Relaxed structures from a DFT study of Na on C's site in Si2CN4 (Aea2)

They can include metastable forms and reference structures, such as a clean host or a free molecule. Learned potentials proposed many of the starting structures, and made any amorphous part.

A periodic cell (C11N48NaSi24, charge -2, net moment 1 μB), relaxed in DD-RSH-CAM:
84
Lattice="10.9346 0 0 5.4673 -6.963 -7.2743 5.4673 6.963 -7.2743" pbc="T T T"
C 15.684 0.034 -13.679
C 14.436 0.024 -12.587
N 13.974 -1.133 -12.158
Na 11.82 -0.307 -12.163
N 13.883 1.138 -12.207
C 19.146 0.044 -11.851
N 19.484 -1.102 -11.79
N 18.842 1.191 -11.837
Si 7.619 -4.17 -9.712
Si 13.079 -4.121 -9.695
Si 15.842 -2.84 -9.674
Si 11.507 2.809 -9.671
Si 16.885 2.898 -9.669
Si 8.771 4.126 -9.701
Si 14.191 4.191 -9.706
Si 10.369 -2.886 -9.648
N 10.772 -1.221 -9.471
N 16.238 -1.167 -9.459
C 16.354 0.031 -9.49
N 16.48 1.226 -9.478
C 10.954 -0.039 -9.431
N 11.154 1.139 -9.415
N 17.017 -3.913 -8.952
N 7.505 3.2 -8.957
N 11.557 -3.865 -8.892
N 8.828 -3.211 -8.939
N 14.307 -3.171 -8.925
N 13.021 3.183 -8.927
N 10.279 3.783 -8.932
N 15.728 3.963 -8.927
Si 5.894 -4.562 -7.299
Si 8.594 -2.874 -7.262
Si 7.624 2.826 -7.279
Si 15.939 4.631 -7.284
N 16.257 6.346 -7.335
Si 11.295 -4.31 -7.177
Si 14.153 -2.877 -7.238
Si 13.223 2.895 -7.243
Si 10.398 4.237 -7.223
N 8.172 -1.227 -7.063
C 7.966 -0.049 -7.099
N 7.741 1.125 -7.108
N 13.928 -1.172 -6.986
C 13.762 0.02 -7.01
N 13.602 1.212 -6.998
N 10.544 5.831 -6.869
N 5.588 -6.337 -6.847
N 10.772 -5.79 -6.727
N 7.391 -3.916 -6.569
N 12.871 -3.783 -6.497
N 15.641 -3.46 -6.517
N 10.144 -3.123 -6.533
N 11.689 3.255 -6.52
N 6.17 3.435 -6.529
N 8.944 3.57 -6.522
N 14.407 3.972 -6.532
Si 7.785 -4.318 -4.913
Si 4.998 -2.935 -4.893
Si 10.345 -2.78 -4.866
Si 5.995 2.863 -4.902
Si 11.471 2.861 -4.866
Si 8.765 4.198 -4.917
Si 13.089 -4.119 -4.832
N 5.361 -1.234 -4.793
C 5.516 -0.04 -4.801
N 5.671 1.155 -4.791
Si 14.218 4.206 -4.839
C 10.922 0.037 -4.677
N 11.198 1.196 -4.683
N 10.65 -1.123 -4.638
N 6.218 -3.898 -4.099
N 11.608 -3.675 -4.068
N 3.464 -3.228 -4.1
N 8.871 -3.2 -4.088
N 7.475 3.271 -4.092
N 12.971 3.255 -4.097
N 4.761 3.745 -4.066
N 10.228 3.74 -4.07
N 2.943 -1.192 -2.252
C 2.745 -0.019 -2.273
C 8.14 0.024 -2.254
N 2.549 1.158 -2.28
N 8.246 -1.162 -2.248
N 8.027 1.21 -2.248

A periodic cell (C11N48NaSi24, charge -3), relaxed in DD-RSH-CAM:
84
Lattice="10.9346 0 0 5.4673 -6.963 -7.2743 5.4673 6.963 -7.2743" pbc="T T T"
C 15.685 0.04 -13.678
C 14.442 0.039 -12.58
Na 11.835 -0.221 -12.363
N 13.889 1.16 -12.217
N 13.994 -1.115 -12.138
N 19.455 -1.114 -11.789
C 19.135 0.036 -11.848
N 18.829 1.185 -11.819
Si 7.609 -4.161 -9.693
Si 13.074 -4.12 -9.694
Si 15.85 -2.857 -9.658
Si 11.508 2.813 -9.677
Si 16.882 2.898 -9.666
Si 8.768 4.132 -9.704
Si 14.202 4.183 -9.694
Si 10.364 -2.883 -9.646
N 10.771 -1.216 -9.474
N 16.234 -1.172 -9.453
C 16.359 0.023 -9.488
N 16.492 1.218 -9.481
C 10.952 -0.035 -9.445
N 11.144 1.145 -9.422
N 7.504 3.207 -8.956
N 11.558 -3.854 -8.884
N 17.017 -3.912 -8.944
N 8.828 -3.198 -8.935
N 14.304 -3.18 -8.921
N 13.014 3.186 -8.921
N 10.276 3.784 -8.932
N 15.726 3.943 -8.925
Si 5.864 -4.663 -7.282
Si 8.589 -2.86 -7.257
Si 7.605 2.852 -7.271
Si 15.964 4.692 -7.278
Si 11.29 -4.297 -7.17
Si 14.164 -2.892 -7.23
Si 13.218 2.895 -7.233
Si 10.386 4.239 -7.221
N 8.221 -1.192 -7.068
C 7.99 -0.021 -7.1
N 7.744 1.149 -7.104
N 5.476 6.25 -7.127
N 5.425 -6.227 -7.025
N 13.911 -1.181 -6.987
C 13.739 0.01 -7.016
N 13.567 1.199 -7.009
N 10.544 5.836 -6.87
N 10.776 -5.787 -6.733
N 7.393 -3.872 -6.564
N 12.866 -3.786 -6.498
N 15.65 -3.435 -6.525
N 10.147 -3.106 -6.525
N 11.674 3.261 -6.515
N 6.155 3.425 -6.521
N 8.93 3.588 -6.513
N 14.405 3.937 -6.522
Si 7.787 -4.289 -4.932
Si 4.998 -2.937 -4.91
Si 10.354 -2.777 -4.857
Si 5.989 2.871 -4.901
Si 11.472 2.87 -4.856
Si 8.762 4.212 -4.904
Si 13.095 -4.127 -4.834
N 5.356 -1.23 -4.778
C 5.516 -0.037 -4.789
N 5.677 1.156 -4.781
Si 14.215 4.195 -4.845
C 10.923 0.042 -4.668
N 11.196 1.201 -4.685
N 10.655 -1.119 -4.621
N 6.22 -3.889 -4.101
N 11.613 -3.681 -4.068
N 3.468 -3.236 -4.096
N 8.878 -3.191 -4.084
N 7.47 3.286 -4.087
N 12.964 3.261 -4.083
N 4.751 3.734 -4.057
N 10.223 3.742 -4.063
N 2.955 -1.184 -2.267
C 2.756 -0.009 -2.279
C 8.141 0.022 -2.256
N 2.576 1.168 -2.292
N 8 1.204 -2.285
N 8.264 -1.163 -2.229

A periodic cell (C11N48NaSi24, charge -3), relaxed in DD-RSH-CAM:
84
Lattice="10.9346 0 0 5.4673 -6.963 -7.2743 5.4673 6.963 -7.2743" pbc="T T T"
C 16.403 -0.002 -14.365
Na 10.927 0.011 -13.155
N 13.891 -1.163 -11.845
N 18.944 1.167 -11.847
C 13.705 0.023 -11.684
C 19.097 -0.024 -11.694
N 19.272 -1.18 -11.507
N 13.504 1.175 -11.491
Si 7.75 -4.006 -9.759
Si 10.473 -2.821 -9.774
Si 11.395 2.826 -9.773
Si 14.121 4.007 -9.76
Si 13.168 -4.218 -9.723
Si 15.907 -2.841 -9.686
N 10.989 -1.191 -9.679
C 10.934 0.003 -9.67
N 10.878 1.197 -9.668
Si 16.897 2.837 -9.685
Si 8.699 4.22 -9.721
N 16.131 -1.164 -9.457
C 16.401 -0.002 -9.476
N 16.672 1.161 -9.452
N 11.677 -3.782 -8.954
N 14.41 -3.305 -8.955
N 8.981 -3.084 -8.957
N 12.886 3.091 -8.957
N 7.459 3.302 -8.954
N 10.191 3.786 -8.953
N 17.186 -3.701 -8.927
N 15.619 3.701 -8.929
N 9.112 -0.823 -7.388
N 12.773 0.826 -7.399
Si 11.474 -4.147 -7.285
Si 14.212 -2.924 -7.291
Si 8.893 -2.515 -7.321
C 13.28 -0.24 -7.258
C 8.595 0.239 -7.253
Si 12.976 2.518 -7.323
Si 7.657 2.922 -7.29
Si 10.394 4.145 -7.283
Si 6.284 -3.833 -7.177
Si 15.588 3.839 -7.178
N 11.049 -5.778 -7.075
N 13.752 -1.319 -7.093
N 8.111 1.314 -7.095
N 10.823 5.775 -7.07
N 12.995 -3.878 -6.519
N 10.307 -3.15 -6.53
N 15.707 -3.157 -6.538
N 7.535 -2.891 -6.455
N 14.332 2.902 -6.456
N 11.561 3.144 -6.53
N 6.161 3.155 -6.538
N 8.874 3.874 -6.518
N 6.716 -5.193 -6.345
N 15.162 5.198 -6.344
Si 7.508 -4.247 -5.107
Si 14.36 4.249 -5.111
Si 4.894 -2.787 -4.87
Si 6.039 2.792 -4.869
Si 13.118 -4.185 -4.825
Si 10.345 -2.846 -4.835
Si 11.526 2.836 -4.834
Si 8.755 4.186 -4.825
C 5.466 0.003 -4.652
N 10.69 -1.176 -4.583
N 5.094 -1.125 -4.631
C 10.936 -0.006 -4.609
N 5.837 1.132 -4.617
N 11.182 1.165 -4.586
N 11.609 -3.767 -4.084
N 6.137 -3.652 -4.098
N 8.867 -3.315 -4.138
N 3.384 -3.175 -4.103
N 7.549 3.182 -4.104
N 13.003 3.306 -4.138
N 4.795 3.658 -4.099
N 10.261 3.755 -4.084
N 8.269 -1.281 -2.315
C 8.142 -0.101 -2.289
C 2.793 0.102 -2.283
N 2.672 1.283 -2.31
N 2.92 -1.092 -2.223
N 8.007 1.092 -2.229

A periodic cell (C11N48NaSi24, charge +3), relaxed in HSE06:
84
Lattice="10.9346 0 0 5.4673 -6.963 -7.2743 5.4673 6.963 -7.2743" pbc="T T T"
C 16.409 0.022 -14.319
N 19.304 -1.184 -12.001
N 13.465 1.202 -11.956
N 13.769 -1.174 -11.854
C 19.128 0.001 -11.94
N 18.97 1.185 -11.858
C 13.627 0.02 -11.843
Si 13.132 -4.16 -9.692
Si 7.677 -4.125 -9.712
Si 10.413 -2.801 -9.704
Si 15.816 -2.781 -9.735
Si 11.423 2.818 -9.703
Si 16.954 2.779 -9.74
Si 8.704 4.139 -9.71
Si 14.159 4.161 -9.693
C 10.903 0.011 -9.463
N 10.75 -1.177 -9.432
N 16.206 -1.184 -9.41
C 16.397 -0.003 -9.441
N 11.057 1.2 -9.448
N 16.584 1.178 -9.403
N 11.62 -3.781 -8.956
N 17.082 -3.721 -8.957
N 14.344 -3.176 -8.952
N 12.937 3.193 -8.955
N 15.694 3.715 -8.959
N 10.215 3.805 -8.955
N 8.9 -3.193 -8.949
N 7.494 3.18 -8.947
Si 11.483 -4.131 -7.282
Si 6.091 -3.61 -7.311
Si 8.806 -2.777 -7.289
Si 14.147 -2.791 -7.292
Si 7.694 2.801 -7.287
Si 13.027 2.786 -7.294
Si 15.747 3.634 -7.313
Si 10.372 4.167 -7.284
N 5.317 -6.52 -7.042
N 11.146 -5.768 -7.009
N 8.346 -1.18 -7.037
N 13.817 -1.177 -7.011
C 8.221 0.012 -7.035
C 13.609 -0.001 -7.05
N 8.083 1.202 -6.982
N 13.412 1.181 -7.036
N 10.629 5.82 -7.025
N 16.097 6.328 -7.016
Na 8.219 6.444 -7.042
N 12.991 -3.791 -6.53
N 7.538 -3.74 -6.519
N 10.268 -3.174 -6.516
N 15.681 -3.138 -6.5
N 6.165 3.165 -6.499
N 11.564 3.205 -6.517
N 14.305 3.703 -6.517
N 8.824 3.873 -6.539
Si 13.128 -4.158 -4.86
Si 7.654 -4.103 -4.818
Si 4.904 -2.789 -4.795
Si 10.405 -2.796 -4.839
Si 5.988 2.805 -4.794
Si 11.438 2.818 -4.844
Si 8.704 4.146 -4.832
Si 14.181 4.144 -4.839
N 5.282 -1.178 -4.557
N 10.77 -1.176 -4.573
C 5.44 0.008 -4.593
C 10.92 0.013 -4.599
N 5.592 1.195 -4.582
N 11.074 1.202 -4.564
N 6.131 -3.776 -4.105
N 11.613 -3.792 -4.114
N 3.394 -3.18 -4.099
N 8.88 -3.161 -4.089
N 7.504 3.176 -4.093
N 12.956 3.195 -4.096
N 4.769 3.801 -4.108
N 10.224 3.806 -4.115
C 2.661 0.003 -2.264
N 2.821 -1.186 -2.16
C 8.23 0 -2.159
N 2.477 1.183 -2.16
N 8.044 1.181 -2.166
N 8.44 -1.181 -2.076

A periodic cell (C11N48NaSi24, charge +2, net moment 1 μB), relaxed in HSE06:
84
Lattice="10.9346 0 0 5.4673 -6.963 -7.2743 5.4673 6.963 -7.2743" pbc="T T T"
C 16.381 0.026 -14.298
N 10.889 0.206 -13.797
N 19.286 -1.202 -11.968
C 13.674 0.004 -11.852
C 19.136 -0.013 -11.929
N 18.98 1.173 -11.852
N 13.822 -1.185 -11.82
N 13.525 1.193 -11.835
Si 7.69 -4.124 -9.69
Si 13.125 -4.129 -9.674
Si 10.407 -2.78 -9.68
Si 15.871 -2.828 -9.695
Si 16.98 2.746 -9.723
Si 11.439 2.838 -9.693
Si 8.722 4.147 -9.697
Si 14.182 4.165 -9.684
N 16.239 -1.2 -9.435
N 10.745 -1.149 -9.445
C 10.919 0.036 -9.444
C 16.397 -0.019 -9.423
N 11.092 1.222 -9.384
N 16.544 1.175 -9.343
N 11.623 -3.75 -8.93
N 17.101 -3.785 -8.944
N 8.895 -3.164 -8.93
N 14.373 -3.21 -8.929
N 7.519 3.16 -8.938
N 12.954 3.233 -8.935
N 10.234 3.831 -8.944
N 15.742 3.753 -8.942
N 5.696 -5.925 -7.293
Si 6.028 -4.097 -7.272
Si 11.461 -4.131 -7.259
Si 8.741 -2.816 -7.251
Si 14.197 -2.831 -7.262
Si 7.725 2.787 -7.27
Si 13.043 2.779 -7.282
Si 15.768 3.586 -7.288
Si 10.379 4.186 -7.263
C 13.664 -0.015 -7.067
N 13.475 1.172 -7.073
N 11.082 -5.752 -7.007
N 8.336 -1.206 -6.96
N 13.867 -1.192 -7.014
C 8.199 -0.018 -7.005
N 8.061 1.174 -6.992
N 10.745 5.802 -6.994
N 7.529 -3.815 -6.508
N 12.98 -3.786 -6.515
N 10.255 -3.152 -6.5
N 15.706 -3.236 -6.506
N 6.186 3.142 -6.478
N 11.582 3.192 -6.512
N 14.326 3.695 -6.503
N 8.868 3.808 -6.509
Si 7.676 -4.152 -4.818
Si 13.148 -4.165 -4.85
Si 4.932 -2.828 -4.835
Si 10.41 -2.82 -4.827
Si 6.003 2.794 -4.767
Si 11.456 2.828 -4.839
Si 14.196 4.138 -4.821
Si 8.726 4.16 -4.827
N 5.294 -1.196 -4.603
C 5.453 -0.011 -4.61
C 10.954 -0.01 -4.614
N 5.603 1.18 -4.568
N 11.101 1.176 -4.621
N 10.821 -1.202 -4.46
N 6.155 -3.783 -4.091
N 11.626 -3.811 -4.097
N 3.417 -3.185 -4.091
N 8.887 -3.156 -4.075
N 7.518 3.177 -4.076
N 12.974 3.176 -4.089
N 4.779 3.792 -4.083
N 10.238 3.771 -4.086
N 2.761 -1.199 -2.156
C 2.748 0.008 -2.198
N 2.596 1.194 -2.173
N 7.964 1.171 -2.158
N 8.612 -1.139 -2.068
C 8.24 0.014 -2.144
Na 11.116 -0.626 -1.892

A periodic cell (C11N48NaSi24, charge +1), relaxed in HSE06:
84
Lattice="10.9346 0 0 5.4673 -6.963 -7.2743 5.4673 6.963 -7.2743" pbc="T T T"
C 16.417 0.008 -14.352
C 10.94 0.029 -14.25
N 19.306 -1.175 -11.888
N 13.896 -1.133 -11.89
C 19.101 0.004 -11.896
C 13.71 0.05 -11.894
N 13.529 1.236 -11.852
N 18.892 1.185 -11.858
Si 7.673 -4.128 -9.708
Si 13.133 -4.077 -9.718
Si 10.399 -2.779 -9.715
Si 15.881 -2.801 -9.708
Si 11.48 2.846 -9.713
Si 16.937 2.818 -9.701
Si 8.741 4.121 -9.71
Si 14.213 4.186 -9.699
N 16.291 -1.18 -9.452
N 10.718 -1.144 -9.454
C 10.939 0.034 -9.48
C 16.397 0.014 -9.483
N 11.16 1.212 -9.463
N 16.499 1.211 -9.468
N 17.082 -3.803 -8.956
N 11.627 -3.733 -8.963
N 8.894 -3.183 -8.958
N 14.366 -3.152 -8.953
N 7.518 3.169 -8.954
N 12.986 3.25 -8.954
N 10.252 3.798 -8.958
N 15.75 3.851 -8.965
Si 5.998 -4.105 -7.265
Si 11.466 -4.138 -7.301
Si 8.727 -2.794 -7.293
Si 14.191 -2.792 -7.277
Si 7.69 2.829 -7.271
Si 13.146 2.83 -7.285
Si 15.88 4.147 -7.263
Si 10.425 4.154 -7.279
N 11.056 -5.759 -7.067
C 13.67 0.016 -7.064
N 13.551 1.208 -7.076
N 5.335 5.799 -7.057
N 5.625 -5.747 -6.974
N 8.346 -1.172 -7.047
N 13.794 -1.177 -7
C 8.212 0.02 -7.047
N 8.073 1.209 -6.991
N 10.842 5.777 -7.049
N 7.516 -3.76 -6.531
N 12.979 -3.787 -6.541
N 10.247 -3.167 -6.545
N 15.712 -3.144 -6.53
N 6.169 3.194 -6.532
N 11.629 3.165 -6.534
N 8.9 3.821 -6.539
N 14.365 3.8 -6.534
N 10.925 -0.227 -5.348
Si 7.672 -4.111 -4.854
Si 13.139 -4.144 -4.866
Si 10.395 -2.858 -4.883
Si 4.934 -2.784 -4.854
Si 6.008 2.844 -4.853
Si 8.75 4.189 -4.864
Si 14.201 4.158 -4.858
Si 11.464 2.774 -4.849
N 5.25 -1.149 -4.575
N 10.782 -1.079 -4.556
C 5.463 0.031 -4.61
N 5.674 1.21 -4.585
N 6.167 -3.736 -4.109
N 11.637 -3.726 -4.097
N 3.429 -3.194 -4.109
N 8.894 -3.121 -4.107
N 7.516 3.244 -4.113
N 12.991 3.184 -4.104
N 4.783 3.807 -4.113
N 10.25 3.788 -4.104
Na 11.092 -0.471 -2.269
N 2.829 -1.204 -2.219
N 8.539 -1.106 -2.172
C 2.744 -0.004 -2.222
C 8.222 0.059 -2.219
N 2.512 1.172 -2.176
N 8 1.23 -2.22

A periodic cell (C11N48NaSi24, charge +3), relaxed in DD-RSH-CAM:
84
Lattice="10.9346 0 0 5.4673 -6.963 -7.2743 5.4673 6.963 -7.2743" pbc="T T T"
C 16.401 0.023 -14.341
N 19.33 -1.178 -12.027
C 19.13 -0.002 -11.97
N 13.444 1.204 -11.978
N 13.788 -1.155 -11.898
C 13.626 0.031 -11.876
N 18.946 1.172 -11.899
Si 13.134 -4.158 -9.678
Si 7.676 -4.121 -9.698
Si 10.412 -2.797 -9.694
Si 15.815 -2.78 -9.721
Si 11.425 2.82 -9.689
Si 16.949 2.781 -9.729
Si 8.699 4.141 -9.694
Si 14.161 4.162 -9.678
N 10.724 -1.164 -9.463
C 10.906 0.013 -9.489
C 16.395 -0.001 -9.472
N 11.089 1.191 -9.478
N 16.186 -1.173 -9.444
N 16.599 1.17 -9.439
N 11.633 -3.754 -8.934
N 17.099 -3.68 -8.929
N 8.913 -3.215 -8.926
N 14.355 -3.197 -8.929
N 7.477 3.204 -8.926
N 12.923 3.225 -8.93
N 15.679 3.682 -8.931
N 10.197 3.78 -8.933
Si 11.488 -4.135 -7.269
Si 6.099 -3.577 -7.291
Si 8.823 -2.772 -7.276
Si 14.147 -2.788 -7.28
Si 7.692 2.799 -7.276
Si 13.01 2.784 -7.28
Si 15.742 3.6 -7.295
Si 10.369 4.173 -7.271
N 5.373 -6.583 -7.069
N 8.408 -1.16 -7.068
C 8.249 0.02 -7.065
C 13.581 -0.005 -7.08
N 13.345 1.161 -7.069
N 10.587 5.836 -7.052
Na 8.191 6.373 -7.058
N 11.182 -5.783 -7.037
N 13.829 -1.166 -7.049
N 8.077 1.197 -7.019
N 16.087 6.29 -7.035
N 12.987 -3.772 -6.51
N 7.535 -3.687 -6.495
N 10.265 -3.202 -6.493
N 15.678 -3.13 -6.479
N 6.167 3.153 -6.479
N 11.567 3.235 -6.493
N 14.312 3.656 -6.496
N 8.826 3.856 -6.519
Si 13.133 -4.156 -4.847
Si 7.655 -4.094 -4.806
Si 4.905 -2.783 -4.776
Si 10.412 -2.794 -4.829
Si 5.987 2.8 -4.774
Si 11.432 2.821 -4.83
Si 14.181 4.14 -4.829
Si 8.7 4.153 -4.818
N 10.743 -1.163 -4.601
C 5.44 0.009 -4.575
C 10.921 0.015 -4.62
N 5.61 1.186 -4.567
N 11.103 1.194 -4.59
N 5.264 -1.168 -4.542
N 11.631 -3.762 -4.091
N 6.141 -3.748 -4.082
N 3.405 -3.192 -4.076
N 8.898 -3.182 -4.067
N 7.493 3.2 -4.072
N 12.939 3.221 -4.073
N 4.758 3.776 -4.087
N 10.206 3.783 -4.091
C 2.659 0.006 -2.274
N 2.838 -1.175 -2.169
C 8.234 0.004 -2.182
N 2.456 1.177 -2.187
N 8.025 1.174 -2.19
N 8.462 -1.167 -2.111

A periodic cell (C11N48NaSi24, charge +2, net moment 1 μB), relaxed in DD-RSH-CAM:
84
Lattice="10.9346 0 0 5.4673 -6.963 -7.2743 5.4673 6.963 -7.2743" pbc="T T T"
C 16.383 0.023 -14.319
N 10.858 0.304 -13.807
N 19.32 -1.199 -11.997
C 19.142 -0.019 -11.96
N 13.845 -1.176 -11.859
C 13.669 0.003 -11.886
N 13.49 1.182 -11.876
N 18.958 1.156 -11.893
Si 7.69 -4.12 -9.676
Si 13.134 -4.132 -9.662
Si 10.412 -2.787 -9.673
Si 15.868 -2.822 -9.683
Si 16.978 2.748 -9.714
Si 11.44 2.833 -9.684
Si 8.72 4.142 -9.681
Si 14.18 4.162 -9.672
N 16.201 -1.184 -9.464
N 10.721 -1.146 -9.475
C 10.923 0.028 -9.472
C 16.392 -0.016 -9.453
N 11.123 1.204 -9.421
N 16.572 1.166 -9.38
N 11.64 -3.734 -8.916
N 17.12 -3.735 -8.925
N 8.915 -3.194 -8.914
N 14.386 -3.231 -8.909
N 7.502 3.181 -8.918
N 12.942 3.252 -8.915
N 15.723 3.713 -8.919
N 10.221 3.795 -8.923
N 5.717 -5.851 -7.291
Si 11.464 -4.135 -7.253
Si 6.033 -4.046 -7.258
Si 14.193 -2.83 -7.251
Si 7.727 2.784 -7.261
Si 13.025 2.771 -7.273
Si 15.757 3.526 -7.276
Si 10.375 4.184 -7.254
Si 8.754 -2.814 -7.247
C 13.63 -0.025 -7.092
N 13.416 1.151 -7.099
N 11.12 -5.768 -7.032
N 8.406 -1.186 -6.997
N 13.858 -1.189 -7.048
C 8.235 -0.011 -7.037
N 8.063 1.168 -7.028
N 10.711 5.811 -7.023
N 7.524 -3.766 -6.485
N 12.974 -3.776 -6.498
N 10.25 -3.179 -6.48
N 15.7 -3.212 -6.485
N 6.186 3.117 -6.464
N 11.582 3.209 -6.49
N 14.327 3.643 -6.485
N 8.875 3.787 -6.49
Si 13.154 -4.168 -4.841
Si 7.68 -4.148 -4.809
Si 4.935 -2.824 -4.814
Si 10.417 -2.823 -4.816
Si 6.003 2.784 -4.75
Si 11.451 2.826 -4.825
Si 14.196 4.129 -4.816
Si 8.723 4.157 -4.816
N 5.268 -1.187 -4.582
C 5.452 -0.013 -4.588
C 10.954 -0.01 -4.619
N 11.126 1.165 -4.627
N 10.795 -1.193 -4.476
N 5.628 1.166 -4.549
N 6.169 -3.763 -4.073
N 11.644 -3.788 -4.076
N 3.428 -3.207 -4.068
N 8.906 -3.183 -4.053
N 7.508 3.192 -4.056
N 12.96 3.201 -4.067
N 4.767 3.762 -4.067
N 10.226 3.753 -4.066
N 2.779 -1.193 -2.178
C 2.734 0.006 -2.219
C 8.25 0.012 -2.162
N 2.553 1.181 -2.2
N 7.962 1.159 -2.178
N 8.632 -1.132 -2.092
Na 11.113 -0.601 -1.853

A periodic cell (C11N48NaSi24, charge +1), relaxed in DD-RSH-CAM:
84
Lattice="10.9346 0 0 5.4673 -6.963 -7.2743 5.4673 6.963 -7.2743" pbc="T T T"
C 16.415 0.013 -14.36
C 10.942 0.031 -14.308
N 13.83 -1.15 -11.925
N 19.397 -1.135 -11.937
C 13.642 0.024 -11.933
C 19.178 0.033 -11.935
N 13.448 1.2 -11.906
N 18.968 1.204 -11.898
Si 7.671 -4.097 -9.702
Si 13.136 -4.102 -9.701
Si 10.41 -2.784 -9.697
Si 15.865 -2.78 -9.683
Si 11.471 2.84 -9.693
Si 16.95 2.814 -9.68
Si 8.743 4.15 -9.697
Si 14.208 4.158 -9.693
N 10.726 -1.144 -9.467
C 10.941 0.028 -9.486
N 11.156 1.201 -9.469
N 16.224 -1.155 -9.42
C 16.398 0.021 -9.449
N 16.57 1.201 -9.432
N 15.735 3.814 -8.953
N 17.091 -3.753 -8.941
N 11.639 -3.73 -8.943
N 8.909 -3.196 -8.934
N 14.369 -3.185 -8.93
N 7.514 3.218 -8.933
N 12.975 3.25 -8.932
N 10.241 3.786 -8.94
Si 5.99 -4.097 -7.264
Si 11.478 -4.141 -7.288
Si 8.727 -2.803 -7.274
Si 14.189 -2.782 -7.267
Si 7.691 2.824 -7.265
Si 13.148 2.845 -7.265
Si 15.891 4.149 -7.266
Si 10.412 4.165 -7.272
N 11.142 -5.774 -7.073
C 8.216 0.01 -7.067
C 13.664 0.03 -7.073
N 13.495 1.21 -7.057
N 10.754 5.803 -7.063
N 16.253 5.811 -7.114
N 5.641 -5.754 -7.045
N 8.401 -1.168 -7.04
N 13.838 -1.149 -7.046
N 8.028 1.186 -7.049
N 7.493 -3.738 -6.512
N 12.967 -3.739 -6.512
N 10.225 -3.231 -6.523
N 15.695 -3.166 -6.509
N 6.185 3.221 -6.511
N 11.65 3.24 -6.514
N 8.913 3.779 -6.513
N 14.389 3.788 -6.517
N 10.932 -0.371 -5.332
Si 13.156 -4.134 -4.853
Si 10.384 -2.948 -4.863
Si 8.731 4.181 -4.852
Si 14.236 4.186 -4.851
Si 7.643 -4.133 -4.847
Si 4.932 -2.78 -4.841
Si 6.014 2.837 -4.842
Si 11.481 2.89 -4.831
N 5.262 -1.145 -4.607
C 5.468 0.029 -4.639
N 5.674 1.202 -4.62
N 10.771 -1.203 -4.538
N 11.647 -3.776 -4.079
N 6.159 -3.728 -4.084
N 3.428 -3.172 -4.09
N 8.893 -3.207 -4.083
N 7.518 3.223 -4.092
N 12.993 3.285 -4.078
N 4.793 3.79 -4.09
N 10.235 3.84 -4.081
Na 11.055 -0.377 -2.338
N 2.877 -1.163 -2.215
N 8.538 -1.123 -2.24
C 2.738 0.022 -2.249
C 8.215 0.034 -2.245
N 2.463 1.184 -2.248
N 7.988 1.198 -2.214
